Relaxed structures: Cd6SSe5

One point defect at a time was put into Cd6SSe5: S-on-Se antisite (site 3 of 5); Cd vacancy (site 2 of 6); Cd vacancy (site 6 of 6). The perfect cell has 36 atoms. Its lattice was held, and the atoms relaxed.

Cd6SSe5 (P3m1), relaxed in PBEsol (VASP):
{"group": "P3m1", "cell": {"a": 4.277, "c": 20.951}, "sites": [["Cd", "1b", "1/3", "2/3", 0.1656], ["Cd", "1b", "1/3", "2/3", 0.5035], ["Cd", "1b", "1/3", "2/3", 0.8276], ["Cd", "1c", "2/3", "1/3", 0.3346], ["Cd", "1c", "2/3", "1/3", 0.6725], ["Cd", "1c", "2/3", "1/3", 0.9967], ["S", "1c", "2/3", "1/3", 0.7933], ["Se", "1b", "1/3", "2/3", 0.2916], ["Se", "1b", "1/3", "2/3", 0.6294], ["Se", "1b", "1/3", "2/3", 0.9539], ["Se", "1c", "2/3", "1/3", 0.1227], ["Se", "1c", "2/3", "1/3", 0.4605]]}

A neutral S-on-Se antisite (site 3 of 5) in Cd6SSe5 (P3m1), 36-atom cell, relaxed in PBEsol (VASP):
{"group": "P31m", "cell": {"a": 7.408, "c": 20.951}, "sites": [["Cd", "1a", 0, 0, 0.1651], ["Cd", "1a", 0, 0, 0.5083], ["Cd", "1a", 0, 0, 0.8281], ["Cd", "2b", "1/3", "2/3", 0.1664], ["Cd", "2b", "1/3", "2/3", 0.504], ["Cd", "2b", "1/3", "2/3", 0.8256], ["Cd", "3c", 0, 0.6652, 0.9963], ["Cd", "3c", 0, 0.668, 0.3357], ["Cd", "3c", 0, 0.6767, 0.6704], ["S", "1a", 0, 0, 0.6298], ["S", "3c", 0, 0.6685, 0.7916], ["Se", "1a", 0, 0, 0.2914], ["Se", "1a", 0, 0, 0.9543], ["Se", "2b", "1/3", "2/3", 0.2927], ["Se", "2b", "1/3", "2/3", 0.63], ["Se", "2b", "1/3", "2/3", 0.9524], ["Se", "3c", 0, 0.6658, 0.1226], ["Se", "3c", 0, 0.6692, 0.462]]}

A neutral Cd vacancy (site 2 of 6) in Cd6SSe5 (P3m1), 36-atom cell, spin-polarized, relaxed in PBEsol (VASP):
{"group": "P31m", "cell": {"a": 7.408, "c": 20.951}, "sites": [["Cd", "1a", 0, 0, 0.6718], ["Cd", "1a", 0, 0, 0.9981], ["Cd", "2b", "1/3", "2/3", 0.0007], ["Cd", "2b", "1/3", "2/3", 0.33], ["Cd", "2b", "1/3", "2/3", 0.6693], ["Cd", "3c", 0, 0.319, 0.498], ["Cd", "3c", 0, 0.3307, 0.1735], ["Cd", "3c", 0, 0.3346, 0.8279], ["S", "1a", 0, 0, 0.7931], ["S", "2b", "1/3", "2/3", 0.7913], ["Se", "1a", 0, 0, 0.1241], ["Se", "1a", 0, 0, 0.4455], ["Se", "2b", "1/3", "2/3", 0.1271], ["Se", "2b", "1/3", "2/3", 0.4587], ["Se", "3c", 0, 0.3088, 0.2976], ["Se", "3c", 0, 0.3314, 0.6259], ["Se", "3c", 0, 0.3349, 0.955]]}

A neutral Cd vacancy (site 6 of 6) in Cd6SSe5 (P3m1), 36-atom cell, spin-polarized, relaxed in PBEsol (VASP):
{"group": "P31m", "cell": {"a": 7.408, "c": 20.951}, "sites": [["Cd", "1a", 0, 0, 0.3342], ["Cd", "1a", 0, 0, 0.6744], ["Cd", "2b", "1/3", "2/3", 0.331], ["Cd", "2b", "1/3", "2/3", 0.6768], ["Cd", "2b", "1/3", "2/3", 0.9914], ["Cd", "3c", 0, 0.3202, 0.1597], ["Cd", "3c", 0, 0.331, 0.8355], ["Cd", "3c", 0, 0.3352, 0.504], ["S", "1a", 0, 0, 0.7948], ["S", "2b", "1/3", "2/3", 0.7975], ["Se", "1a", 0, 0, 0.1082], ["Se", "1a", 0, 0, 0.4606], ["Se", "2b", "1/3", "2/3", 0.1208], ["Se", "2b", "1/3", "2/3", 0.4582], ["Se", "3c", 0, 0.3079, 0.9608], ["Se", "3c", 0, 0.331, 0.2878], ["Se", "3c", 0, 0.3348, 0.6304]]}
